Relaxed structures: WMoSTe3

The amount of I in WMoSTe3 was varied, by putting it in place of one Te atom (site 3 of 3) in cells of 24 and 12 atoms. In each cell the atoms and the lattice relaxed.

I substituting for Te (site 3 of 3) in WMoSTe3 (P3m1), 8.33% I, relaxed in rev-vdW-DF2 (VASP):
{"group": "P3m1", "cell": {"a": 6.881, "c": 13.58}, "sites": [["I", "1a", 0, 0, 0.8792], ["Mo", "1a", 0, 0, 0.2696], ["Mo", "3d", 0.5003, 0.0006, 0.2692], ["S", "1c", "2/3", "1/3", 0.3756], ["S", "3d", 0.1668, 0.3336, 0.3754], ["Te", "1a", 0, 0, 0.6052], ["Te", "1c", "2/3", "1/3", 0.1307], ["Te", "3d", 0.0007, 0.5004, 0.6026], ["Te", "3d", 0.1665, 0.3331, 0.131], ["Te", "3d", 0.5006, 0.0012, 0.88], ["W", "1c", "2/3", "1/3", 0.7414], ["W", "3d", 0.1696, 0.3392, 0.7412]]}

I substituting for Te (site 3 of 3) in WMoSTe3 (P3m1), 16.7% I, relaxed in rev-vdW-DF2 (VASP):
12
Lattice="3.4301 0 0 -1.715 2.9705 0 0 0 27.5221" pbc="T T T"
Te 1.715 0.99 1.752
Mo 0 1.98 3.636
S 1.715 0.99 5.085
Te 0 1.98 8.237
W 1.715 0.99 10.092
I 0 1.98 12.142
Te 1.715 0.99 15.65
Mo 0 1.98 17.534
S 1.715 0.99 18.987
Te 0 1.98 22.138
W 1.715 0.99 24.008
Te 0 1.98 25.871
